Relaxed structures: Nb3Al

A uniaxial stress strained Nb3Al along [001]. Positive strain is tensile. The atoms and the rest of the lattice relaxed, so that the only stress is the imposed one.

Nb3Al (Pm-3n), relaxed in r2SCAN+SOC (our DFT code):
{"group": "Pm-3n", "cell": {"a": 5.184}, "sites": [["Al", "2a", 0, 0, 0], ["Nb", "6c", 0, 0.5, 0.25]]}

Nb3Al (Pm-3n), -0.5% uniaxial strain along [001], relaxed in r2SCAN (our DFT code):
{"group": "P4_2/mmc", "cell": {"a": 5.198, "c": 5.158}, "sites": [["Al", "2c", 0, 0.5, 0], ["Nb", "2e", 0, 0, 0.25], ["Nb", "4k", 0.2537, 0.5, 0.5]]}

Nb3Al (Pm-3n), -0.5% uniaxial strain along [001], relaxed in PBEsol (GPAW):
{"group": "P4_2/mmc", "cell": {"a": 5.15, "c": 5.113}, "sites": [["Al", "2c", 0, 0.5, 0], ["Nb", "2e", 0, 0, 0.25], ["Nb", "4k", 0.2524, 0.5, 0.5]]}

Nb3Al (Pm-3n), -0.5% uniaxial strain along [001], relaxed in r2SCAN+SOC (our DFT code):
{"group": "P4_2/mmc", "cell": {"a": 5.198, "c": 5.158}, "sites": [["Al", "2c", 0, 0.5, 0], ["Nb", "2e", 0, 0, 0.25], ["Nb", "4k", 0.2536, 0.5, 0.5]]}

Nb3Al (Pm-3n), -0.5% uniaxial strain along [001], relaxed in HSE06 (our DFT code):
{"group": "P4_2/mmc", "cell": {"a": 5.182, "c": 5.139}, "sites": [["Al", "2c", 0, 0.5, 0], ["Nb", "2e", 0, 0, 0.25], ["Nb", "4k", 0.2563, 0.5, 0.5]]}

Nb3Al (Pm-3n), -0.5% uniaxial strain along [001], relaxed in HISS (our DFT code):
{"group": "P4_2/mmc", "cell": {"a": 5.185, "c": 5.136}, "sites": [["Al", "2c", 0, 0.5, 0], ["Nb", "2e", 0, 0, 0.25], ["Nb", "4k", 0.2627, 0.5, 0.5]]}

Nb3Al (Pm-3n), -1% uniaxial strain along [001], relaxed in r2SCAN (our DFT code):
{"group": "P4_2/mmc", "cell": {"a": 5.208, "c": 5.132}, "sites": [["Al", "2c", 0, 0.5, 0], ["Nb", "2e", 0, 0, 0.25], ["Nb", "4k", 0.2552, 0.5, 0.5]]}

Nb3Al (Pm-3n), -1% uniaxial strain along [001], relaxed in PBEsol (GPAW):
{"group": "P4_2/mmc", "cell": {"a": 5.159, "c": 5.088}, "sites": [["Al", "2c", 0, 0.5, 0], ["Nb", "2e", 0, 0, 0.25], ["Nb", "4k", 0.2539, 0.5, 0.5]]}

Nb3Al (Pm-3n), -1% uniaxial strain along [001], relaxed in r2SCAN+SOC (our DFT code):
{"group": "P4_2/mmc", "cell": {"a": 5.207, "c": 5.132}, "sites": [["Al", "2c", 0, 0.5, 0], ["Nb", "2e", 0, 0, 0.25], ["Nb", "4k", 0.2552, 0.5, 0.5]]}

Nb3Al (Pm-3n), -1% uniaxial strain along [001], relaxed in HSE06 (our DFT code):
{"group": "P4_2/mmc", "cell": {"a": 5.19, "c": 5.113}, "sites": [["Al", "2c", 0, 0.5, 0], ["Nb", "2e", 0, 0, 0.25], ["Nb", "4k", 0.2574, 0.5, 0.5]]}

Nb3Al (Pm-3n), -1% uniaxial strain along [001], relaxed in HISS (our DFT code):
{"group": "P4_2/mmc", "cell": {"a": 5.193, "c": 5.11}, "sites": [["Al", "2c", 0, 0.5, 0], ["Nb", "2e", 0, 0, 0.25], ["Nb", "4k", 0.2628, 0.5, 0.5]]}

Nb3Al (Pm-3n), -1.5% uniaxial strain along [001], relaxed in r2SCAN (our DFT code):
{"group": "P4_2/mmc", "cell": {"a": 5.215, "c": 5.107}, "sites": [["Al", "2c", 0, 0.5, 0], ["Nb", "2e", 0, 0, 0.25], ["Nb", "4k", 0.2561, 0.5, 0.5]]}

Nb3Al (Pm-3n), -1.5% uniaxial strain along [001], relaxed in PBEsol (GPAW):
{"group": "P4_2/mmc", "cell": {"a": 5.167, "c": 5.062}, "sites": [["Al", "2c", 0, 0.5, 0], ["Nb", "2e", 0, 0, 0.25], ["Nb", "4k", 0.255, 0.5, 0.5]]}

Nb3Al (Pm-3n), -1.5% uniaxial strain along [001], relaxed in r2SCAN+SOC (our DFT code):
{"group": "P4_2/mmc", "cell": {"a": 5.215, "c": 5.106}, "sites": [["Al", "2c", 0, 0.5, 0], ["Nb", "2e", 0, 0, 0.25], ["Nb", "4k", 0.2562, 0.5, 0.5]]}

Nb3Al (Pm-3n), -1.5% uniaxial strain along [001], relaxed in HSE06 (our DFT code):
{"group": "P4_2/mmc", "cell": {"a": 5.198, "c": 5.088}, "sites": [["Al", "2c", 0, 0.5, 0], ["Nb", "2e", 0, 0, 0.25], ["Nb", "4k", 0.2583, 0.5, 0.5]]}

Nb3Al (Pm-3n), -1.5% uniaxial strain along [001], relaxed in HISS (our DFT code):
{"group": "P4_2/mmc", "cell": {"a": 5.201, "c": 5.085}, "sites": [["Al", "2c", 0, 0.5, 0], ["Nb", "2e", 0, 0, 0.25], ["Nb", "4k", 0.2629, 0.5, 0.5]]}

Nb3Al (Pm-3n), -1.5% uniaxial strain along [001], other dimensions held, relaxed in r2SCAN (our DFT code):
{"group": "P4_2/mmc", "cell": {"a": 5.184, "c": 5.107}, "sites": [["Al", "2c", 0, 0.5, 0], ["Nb", "2e", 0, 0, 0.25], ["Nb", "4k", 0.2551, 0.5, 0.5]]}

Nb3Al (Pm-3n), -1.5% uniaxial strain along [001], other dimensions held, relaxed in PBEsol (GPAW):
{"group": "P4_2/mmc", "cell": {"a": 5.139, "c": 5.062}, "sites": [["Al", "2c", 0, 0.5, 0], ["Nb", "2e", 0, 0, 0.25], ["Nb", "4k", 0.2539, 0.5, 0.5]]}

Nb3Al (Pm-3n), -1.5% uniaxial strain along [001], other dimensions held, relaxed in r2SCAN+SOC (our DFT code):
{"group": "P4_2/mmc", "cell": {"a": 5.184, "c": 5.106}, "sites": [["Al", "2c", 0, 0.5, 0], ["Nb", "2e", 0, 0, 0.25], ["Nb", "4k", 0.2551, 0.5, 0.5]]}

Nb3Al (Pm-3n), -1.5% uniaxial strain along [001], other dimensions held, relaxed in HSE06 (our DFT code):
{"group": "P4_2/mmc", "cell": {"a": 5.165, "c": 5.088}, "sites": [["Al", "2c", 0, 0.5, 0], ["Nb", "2e", 0, 0, 0.25], ["Nb", "4k", 0.2574, 0.5, 0.5]]}
